BScN2 (P-4m2)

This crystal was modelled from GaAlN2 (P-6m2; itself made from AlN by substitution) by replacing Al by Sc, then relaxing it anew from a structure of space group P-4m2, then replacing Ga by B.

How was it computed?
We optimised the atoms and lattice with plane-wave PBEsol in Quantum ESPRESSO, keeping the symmetry. We then ran G0W0@PBE (VASP) on the result. For comparison we relaxed it with the machine-learned potential PET-OMAD-S and SCAN (VASP).

Computing times, on virtual CPUs of a shared server
Method | k-points | One run
PBEsol (Quantum ESPRESSO) | 9×9×6 | 44 s on 1 CPU
SCAN (VASP) | 9×9×6 | not given
HSE06 (VASP) | 5×5×4 | not given
G0W0@PBE (VASP) | 4×4×3 | not given
PET-OMAD-S | n/a | under 1 s on 1 CPU
One run is the wall time to compute the 4-atom cell from scratch, at fixed geometry with those k-points, plus any analysis of its bands, orbitals and charges, which differs between methods.

A machine-learned potential finds that this structure, once disturbed, distorts and gains at least 526 meV per atom. The G0W0@PBE gap is rough, as its k-mesh is coarse.

What does the calculation predict?
Property | PBEsol | G0W0@PBE | PET-OMAD-S | SCAN
Band gap (eV) | 0.53 | 1.75 | n/a | 0.99
Formation energy (eV/atom) | −0.839 | n/a | −0.857 | −0.867
Volume per atom (Å³) | 9.55 | n/a | 9.55 | 9.70
Harmonic-mean electron mass (m_e) | 0.664 | n/a | n/a | 0.654
Harmonic-mean hole mass (m_e) | 1.29 | n/a | n/a | 1.31
Highest TO phonon at Γ (cm⁻¹) | 785 | n/a | 796 | n/a

In PBEsol the gap is direct; the valence edge is mainly N p; the conduction edge is mainly Sc d.

What is known of its stability?
At 0 K, PBEsol finds it unstable against strain.

Where are the atoms?
{"space_group": "P-4m2 (No. 115)", "abc_angstrom": [2.911, 2.911, 4.509], "angles": [90, 90, 90], "sites": [["N", "2g", 0, 0.5, 0.1861], ["Sc", "1c", 0.5, 0.5, 0.5], ["B", "1a", 0, 0, 0]]}

Sc has 4 N at 2.03 Å; B has 4 N at 1.68 Å.